Relaxed structures: WMoRuO9

Biaxial strain was applied to WMoRuO9 in the (110) plane. Positive strain is tensile. The atoms and the rest of the lattice relaxed, so that the only stress is the imposed one.

WMoRuO9 (P4mm), unstable to distortion according to a learned potential, relaxed in TPSS (VASP):
{"group": "P4mm", "cell": {"a": 3.809, "c": 11.418}, "sites": [["Mo", "1b", 0.5, 0.5, 0.1664], ["O", "1b", 0.5, 0.5, 0.0011], ["O", "1b", 0.5, 0.5, 0.3338], ["O", "1b", 0.5, 0.5, 0.6661], ["O", "2c", 0, 0.5, 0.1685], ["O", "2c", 0, 0.5, 0.4996], ["O", "2c", 0, 0.5, 0.8332], ["Ru", "1b", 0.5, 0.5, 0.4984], ["W", "1b", 0.5, 0.5, 0.8314]]}

WMoRuO9 (P4mm), -1% biaxial strain in the (110) plane, relaxed in PBEsol (VASP):
{"group": "Cmm2", "cell": {"a": 5.283, "b": 5.378, "c": 11.192}, "sites": [["Mo", "2b", 0, 0.5, 0.168], ["O", "2b", 0, 0.5, 0.0008], ["O", "2b", 0, 0.5, 0.3344], ["O", "2b", 0, 0.5, 0.6649], ["O", "4c", 0.25, 0.25, 0.1687], ["O", "4c", 0.25, 0.25, 0.4994], ["O", "4c", 0.25, 0.25, 0.8321], ["Ru", "2b", 0, 0.5, 0.4991], ["W", "2b", 0, 0.5, 0.8321]]}

WMoRuO9 (P4mm), +1% biaxial strain in the (110) plane, relaxed in PBEsol (VASP):
{"group": "Cmm2", "cell": {"a": 5.291, "b": 5.389, "c": 11.418}, "sites": [["Mo", "2b", 0, 0.5, 0.836], ["O", "2b", 0, 0.5, 0.3338], ["O", "2b", 0, 0.5, 0.6651], ["O", "2b", 0, 0.5, 0.9975], ["O", "4c", 0.25, 0.25, 0.1655], ["O", "4c", 0.25, 0.25, 0.5005], ["O", "4c", 0.25, 0.25, 0.8302], ["Ru", "2b", 0, 0.5, 0.5037], ["W", "2b", 0, 0.5, 0.1715]]}

WMoRuO9 (P4mm), +2% biaxial strain in the (110) plane, relaxed in PBEsol (VASP) (doubtful):
{"group": "Cmm2", "cell": {"a": 5.244, "b": 5.443, "c": 11.531}, "sites": [["Mo", "2b", 0, 0.5, 0.8388], ["O", "2b", 0, 0.5, 0.3328], ["O", "2b", 0, 0.5, 0.6643], ["O", "2b", 0, 0.5, 0.9959], ["O", "4c", 0.25, 0.25, 0.1641], ["O", "4c", 0.25, 0.25, 0.5006], ["O", "4c", 0.25, 0.25, 0.8291], ["Ru", "2b", 0, 0.5, 0.506], ["W", "2b", 0, 0.5, 0.1746]]}

WMoRuO9 (P4mm), +2% biaxial strain in the (110) plane, relaxed in TPSS (VASP):
{"group": "Cmm2", "cell": {"a": 5.296, "b": 5.494, "c": 11.646}, "sites": [["Mo", "2b", 0, 0.5, 0.8394], ["O", "2b", 0, 0.5, 0.3317], ["O", "2b", 0, 0.5, 0.6646], ["O", "2b", 0, 0.5, 0.9954], ["O", "4c", 0.25, 0.25, 0.1638], ["O", "4c", 0.25, 0.25, 0.5006], ["O", "4c", 0.25, 0.25, 0.8294], ["Ru", "2b", 0, 0.5, 0.5063], ["W", "2b", 0, 0.5, 0.175]]}

WMoRuO9 (P4mm), +2% biaxial strain in the (110) plane, other dimensions held, relaxed in PBEsol (VASP):
{"group": "Cmm2", "cell": {"a": 5.336, "b": 5.443, "c": 11.531}, "sites": [["Mo", "2b", 0, 0.5, 0.8381], ["O", "2b", 0, 0.5, 0.3326], ["O", "2b", 0, 0.5, 0.6643], ["O", "2b", 0, 0.5, 0.9959], ["O", "4c", 0.25, 0.25, 0.1648], ["O", "4c", 0.25, 0.25, 0.5005], ["O", "4c", 0.25, 0.25, 0.8297], ["Ru", "2b", 0, 0.5, 0.5055], ["W", "2b", 0, 0.5, 0.1739]]}
